Relaxed structures: SrMgZn2Ge2

Biaxial strain was applied to SrMgZn2Ge2 in the (0001) plane. Positive strain is tensile. Indices refer to the conventional cell of the ordered crystal (P-3m1). The atoms and the rest of the lattice relaxed, so that the only stress is the imposed one.

SrMgZn2Ge2 (P-3m1), relaxed in SOGGA (VASP):
{"group": "P-3m1", "cell": {"a": 4.29, "c": 7.498}, "sites": [["Ge", "2d", "1/3", "2/3", 0.7306], ["Mg", "1b", 0, 0, 0.5], ["Sr", "1a", 0, 0, 0], ["Zn", "2d", "1/3", "2/3", 0.3196]]}

SrMgZn2Ge2 (P-3m1), relaxed in r2SCAN+rVV10 (our DFT code):
{"group": "P-3m1", "cell": {"a": 4.261, "c": 7.817}, "sites": [["Ge", "2d", "1/3", "2/3", 0.7323], ["Mg", "1b", 0, 0, 0.5], ["Sr", "1a", 0, 0, 0], ["Zn", "2d", "1/3", "2/3", 0.3139]]}

SrMgZn2Ge2 (P-3m1), relaxed in HSE06 (our DFT code):
{"group": "P-3m1", "cell": {"a": 4.308, "c": 7.883}, "sites": [["Ge", "2d", "1/3", "2/3", 0.7328], ["Mg", "1b", 0, 0, 0.5], ["Sr", "1a", 0, 0, 0], ["Zn", "2d", "1/3", "2/3", 0.3143]]}

SrMgZn2Ge2 (P-3m1), -0.8% biaxial strain in the (0001) plane, relaxed in r2SCAN (our DFT code):
{"group": "P-3m1", "cell": {"a": 4.237, "c": 7.945}, "sites": [["Ge", "2d", "1/3", "2/3", 0.7315], ["Mg", "1b", 0, 0, 0.5], ["Sr", "1a", 0, 0, 0], ["Zn", "2d", "1/3", "2/3", 0.3108]]}

SrMgZn2Ge2 (P-3m1), -0.8% biaxial strain in the (0001) plane, relaxed in PBEsol (our DFT code):
{"group": "P-3m1", "cell": {"a": 4.251, "c": 7.666}, "sites": [["Ge", "2d", "1/3", "2/3", 0.7326], ["Mg", "1b", 0, 0, 0.5], ["Sr", "1a", 0, 0, 0], ["Zn", "2d", "1/3", "2/3", 0.3162]]}

SrMgZn2Ge2 (P-3m1), -0.8% biaxial strain in the (0001) plane, relaxed in SOGGA (VASP):
{"group": "P-3m1", "cell": {"a": 4.255, "c": 7.569}, "sites": [["Ge", "2d", "1/3", "2/3", 0.7313], ["Mg", "1b", 0, 0, 0.5], ["Sr", "1a", 0, 0, 0], ["Zn", "2d", "1/3", "2/3", 0.319]]}

SrMgZn2Ge2 (P-3m1), -0.8% biaxial strain in the (0001) plane, relaxed in r2SCAN+rVV10 (our DFT code):
{"group": "P-3m1", "cell": {"a": 4.227, "c": 7.871}, "sites": [["Ge", "2d", "1/3", "2/3", 0.732], ["Mg", "1b", 0, 0, 0.5], ["Sr", "1a", 0, 0, 0], ["Zn", "2d", "1/3", "2/3", 0.3118]]}

SrMgZn2Ge2 (P-3m1), -0.8% biaxial strain in the (0001) plane, relaxed in HSE06 (our DFT code):
{"group": "P-3m1", "cell": {"a": 4.274, "c": 7.929}, "sites": [["Ge", "2d", "1/3", "2/3", 0.7325], ["Mg", "1b", 0, 0, 0.5], ["Sr", "1a", 0, 0, 0], ["Zn", "2d", "1/3", "2/3", 0.3125]]}

SrMgZn2Ge2 (P-3m1), -1.6% biaxial strain in the (0001) plane, relaxed in r2SCAN (our DFT code):
{"group": "P-3m1", "cell": {"a": 4.203, "c": 7.996}, "sites": [["Ge", "2d", "1/3", "2/3", 0.7314], ["Mg", "1b", 0, 0, 0.5], ["Sr", "1a", 0, 0, 0], ["Zn", "2d", "1/3", "2/3", 0.309]]}

SrMgZn2Ge2 (P-3m1), -1.6% biaxial strain in the (0001) plane, relaxed in PBEsol (our DFT code):
{"group": "P-3m1", "cell": {"a": 4.217, "c": 7.744}, "sites": [["Ge", "2d", "1/3", "2/3", 0.733], ["Mg", "1b", 0, 0, 0.5], ["Sr", "1a", 0, 0, 0], ["Zn", "2d", "1/3", "2/3", 0.3135]]}

SrMgZn2Ge2 (P-3m1), -1.6% biaxial strain in the (0001) plane, relaxed in SOGGA (VASP):
{"group": "P-3m1", "cell": {"a": 4.221, "c": 7.622}, "sites": [["Ge", "2d", "1/3", "2/3", 0.7315], ["Mg", "1b", 0, 0, 0.5], ["Sr", "1a", 0, 0, 0], ["Zn", "2d", "1/3", "2/3", 0.3178]]}

SrMgZn2Ge2 (P-3m1), -1.6% biaxial strain in the (0001) plane, relaxed in r2SCAN+rVV10 (our DFT code):
{"group": "P-3m1", "cell": {"a": 4.193, "c": 7.922}, "sites": [["Ge", "2d", "1/3", "2/3", 0.7318], ["Mg", "1b", 0, 0, 0.5], ["Sr", "1a", 0, 0, 0], ["Zn", "2d", "1/3", "2/3", 0.31]]}

SrMgZn2Ge2 (P-3m1), -1.6% biaxial strain in the (0001) plane, relaxed in HSE06 (our DFT code):
{"group": "P-3m1", "cell": {"a": 4.239, "c": 7.979}, "sites": [["Ge", "2d", "1/3", "2/3", 0.7323], ["Mg", "1b", 0, 0, 0.5], ["Sr", "1a", 0, 0, 0], ["Zn", "2d", "1/3", "2/3", 0.3107]]}

SrMgZn2Ge2 (P-3m1), -2.4% biaxial strain in the (0001) plane, relaxed in r2SCAN (our DFT code):
{"group": "P-3m1", "cell": {"a": 4.168, "c": 8.05}, "sites": [["Ge", "2d", "1/3", "2/3", 0.7312], ["Mg", "1b", 0, 0, 0.5], ["Sr", "1a", 0, 0, 0], ["Zn", "2d", "1/3", "2/3", 0.3074]]}

SrMgZn2Ge2 (P-3m1), -2.4% biaxial strain in the (0001) plane, relaxed in PBEsol (our DFT code):
{"group": "P-3m1", "cell": {"a": 4.182, "c": 7.827}, "sites": [["Ge", "2d", "1/3", "2/3", 0.7332], ["Mg", "1b", 0, 0, 0.5], ["Sr", "1a", 0, 0, 0], ["Zn", "2d", "1/3", "2/3", 0.3109]]}

SrMgZn2Ge2 (P-3m1), -2.4% biaxial strain in the (0001) plane, relaxed in SOGGA (VASP):
{"group": "P-3m1", "cell": {"a": 4.186, "c": 7.696}, "sites": [["Ge", "2d", "1/3", "2/3", 0.7317], ["Mg", "1b", 0, 0, 0.5], ["Sr", "1a", 0, 0, 0], ["Zn", "2d", "1/3", "2/3", 0.3152]]}

SrMgZn2Ge2 (P-3m1), -2.4% biaxial strain in the (0001) plane, relaxed in r2SCAN+rVV10 (our DFT code):
{"group": "P-3m1", "cell": {"a": 4.159, "c": 7.974}, "sites": [["Ge", "2d", "1/3", "2/3", 0.7316], ["Mg", "1b", 0, 0, 0.5], ["Sr", "1a", 0, 0, 0], ["Zn", "2d", "1/3", "2/3", 0.3085]]}

SrMgZn2Ge2 (P-3m1), -2.4% biaxial strain in the (0001) plane, relaxed in HSE06 (our DFT code):
{"group": "P-3m1", "cell": {"a": 4.205, "c": 8.024}, "sites": [["Ge", "2d", "1/3", "2/3", 0.7321], ["Mg", "1b", 0, 0, 0.5], ["Sr", "1a", 0, 0, 0], ["Zn", "2d", "1/3", "2/3", 0.3094]]}

SrMgZn2Ge2 (P-3m1), -2.4% biaxial strain in the (0001) plane, other dimensions held, relaxed in r2SCAN (our DFT code):
{"group": "P-3m1", "cell": {"a": 4.168, "c": 7.896}, "sites": [["Ge", "2d", "1/3", "2/3", 0.7319], ["Mg", "1b", 0, 0, 0.5], ["Sr", "1a", 0, 0, 0], ["Zn", "2d", "1/3", "2/3", 0.3104]]}

SrMgZn2Ge2 (P-3m1), -2.4% biaxial strain in the (0001) plane, other dimensions held, relaxed in PBEsol (our DFT code):
{"group": "P-3m1", "cell": {"a": 4.182, "c": 7.611}, "sites": [["Ge", "2d", "1/3", "2/3", 0.7337], ["Mg", "1b", 0, 0, 0.5], ["Sr", "1a", 0, 0, 0], ["Zn", "2d", "1/3", "2/3", 0.3152]]}

SrMgZn2Ge2 (P-3m1), -2.4% biaxial strain in the (0001) plane, other dimensions held, relaxed in SOGGA (VASP):
{"group": "P-3m1", "cell": {"a": 4.186, "c": 7.501}, "sites": [["Ge", "2d", "1/3", "2/3", 0.7327], ["Mg", "1b", 0, 0, 0.5], ["Sr", "1a", 0, 0, 0], ["Zn", "2d", "1/3", "2/3", 0.3178]]}

SrMgZn2Ge2 (P-3m1), -2.4% biaxial strain in the (0001) plane, other dimensions held, relaxed in r2SCAN+rVV10 (our DFT code):
{"group": "P-3m1", "cell": {"a": 4.159, "c": 7.817}, "sites": [["Ge", "2d", "1/3", "2/3", 0.7324], ["Mg", "1b", 0, 0, 0.5], ["Sr", "1a", 0, 0, 0], ["Zn", "2d", "1/3", "2/3", 0.3115]]}

SrMgZn2Ge2 (P-3m1), -2.4% biaxial strain in the (0001) plane, other dimensions held, relaxed in HSE06 (our DFT code):
{"group": "P-3m1", "cell": {"a": 4.205, "c": 7.884}, "sites": [["Ge", "2d", "1/3", "2/3", 0.733], ["Mg", "1b", 0, 0, 0.5], ["Sr", "1a", 0, 0, 0], ["Zn", "2d", "1/3", "2/3", 0.3118]]}
